Relaxed structures: La3AgAl3Ge2

Films of La3AgAl3Ge2 with (10-10) faces were cut to different thicknesses. Each has the bulk's composition, and bare surfaces. Indices refer to the conventional cell of the ordered crystal (P-62m). The in-plane lattice was held at the bulk's, and all atoms relaxed.

La3AgAl3Ge2 (P-62m), relaxed in PBEsol:
{"group": "P-62m", "cell": {"a": 7.266, "c": 4.436}, "sites": [["Ag", "1a", 0, 0, 0], ["Al", "3g", 0, 0.7691, 0.5], ["Ge", "2d", "1/3", "2/3", 0.5], ["La", "3f", 0, 0.4158, 0]]}

The (10-10) surface of La3AgAl3Ge2 (P-62m), 6.3 Å film, relaxed in r2SCAN:
9
Lattice="7.3629 0 0 0 4.4798 0 0 0 18.2286" pbc="T T F"
La 5.223 0 6.466
Ge 7.169 2.24 7.047
Al 2.836 2.24 7.745
La 0.704 0 9.114
Ag 3.807 0 9.114
Al 5.528 2.24 9.114
Al 2.836 2.24 10.484
Ge 7.169 2.24 11.181
La 5.223 0 11.762

The (10-10) surface of La3AgAl3Ge2 (P-62m), 6.3 Å film, relaxed in PBEsol:
9
Lattice="7.2659 0 0 0 4.4362 0 0 0 18.2286" pbc="T T F"
La 5.157 0 6.503
Ge 7.115 2.218 7.054
Al 2.76 2.218 7.735
La 0.69 0 9.114
Ag 3.754 0 9.114
Al 5.454 2.218 9.114
Al 2.76 2.218 10.494
Ge 7.115 2.218 11.175
La 5.157 0 11.725

The (10-10) surface of La3AgAl3Ge2 (P-62m), 12.6 Å film, relaxed in r2SCAN:
18
Lattice="7.3629 0 0 0 4.4798 0 0 0 24.521" pbc="T T F"
La 5.062 0 6.428
Ge 7.018 2.24 6.977
Al 2.896 2.24 7.727
La 0.7 0 8.892
Al 5.479 2.24 9.08
Ag 3.793 0 9.215
Al 2.824 2.24 10.466
Ge 0.054 2.24 11.124
La 5.307 0 11.794
La 1.626 0 12.727
Ge 3.735 2.24 13.397
Al 6.505 2.24 14.055
Ag 0.112 0 15.306
Al 1.797 2.24 15.441
La 4.382 0 15.629
Al 6.577 2.24 16.794
Ge 3.336 2.24 17.544
La 1.381 0 18.093

The (10-10) surface of La3AgAl3Ge2 (P-62m), 12.6 Å film, relaxed in PBEsol:
18
Lattice="7.2659 0 0 0 4.4362 0 0 0 24.521" pbc="T T F"
La 5.068 0 6.527
Ge 7.032 2.218 7.073
Al 2.788 2.218 7.767
La 0.672 0 9.038
Al 5.399 2.218 9.136
Ag 3.721 0 9.209
Al 2.798 2.218 10.559
Ge 0.017 2.218 11.192
La 5.202 0 11.774
La 1.569 0 12.747
Ge 3.65 2.218 13.329
Al 6.431 2.218 13.962
Ag 0.088 0 15.312
Al 1.766 2.218 15.385
La 4.305 0 15.483
Al 6.421 2.218 16.754
Ge 3.399 2.218 17.448
La 1.435 0 17.994

The (10-10) surface of La3AgAl3Ge2 (P-62m), 18.9 Å film, relaxed in r2SCAN:
27
Lattice="7.3629 0 0 0 4.4798 0 0 0 30.8135" pbc="T T F"
La 5.079 0 6.404
Ge 7.031 2.24 6.958
Al 2.86 2.24 7.717
La 0.667 0 8.903
Al 5.448 2.24 9.038
Ag 3.743 0 9.146
Al 2.791 2.24 10.482
Ge 0.017 2.24 11.12
La 5.259 0 11.713
La 1.568 0 12.75
Ge 3.724 2.24 13.295
Al 6.601 2.24 13.959
Ag 0.062 0 15.407
La 4.364 0 15.407
Al 1.719 2.24 15.407
Al 6.601 2.24 16.855
Ge 3.724 2.24 17.518
La 1.568 0 18.064
La 5.259 0 19.101
Ge 0.017 2.24 19.693
Al 2.791 2.24 20.332
Ag 3.743 0 21.668
Al 5.448 2.24 21.776
La 0.667 0 21.91
Al 2.86 2.24 23.097
Ge 7.031 2.24 23.855
La 5.079 0 24.41

The (10-10) surface of La3AgAl3Ge2 (P-62m), 18.9 Å film, relaxed in PBEsol:
27
Lattice="7.2659 0 0 0 4.4362 0 0 0 30.8135" pbc="T T F"
La 5.062 0 6.521
Ge 7.023 2.218 7.062
Al 2.764 2.218 7.771
La 0.648 0 9.038
Al 5.38 2.218 9.12
Ag 3.691 0 9.192
Al 2.763 2.218 10.569
Ge 0.008 2.218 11.191
La 5.18 0 11.754
La 1.543 0 12.789
Ge 3.67 2.218 13.316
Al 6.488 2.218 13.948
Ag 0.037 0 15.407
La 4.281 0 15.407
Al 1.701 2.218 15.407
Al 6.488 2.218 16.865
Ge 3.67 2.218 17.497
La 1.543 0 18.025
La 5.18 0 19.059
Ge 0.008 2.218 19.622
Al 2.763 2.218 20.245
Ag 3.691 0 21.621
Al 5.38 2.218 21.693
La 0.648 0 21.775
Al 2.764 2.218 23.042
Ge 7.023 2.218 23.752
La 5.062 0 24.292
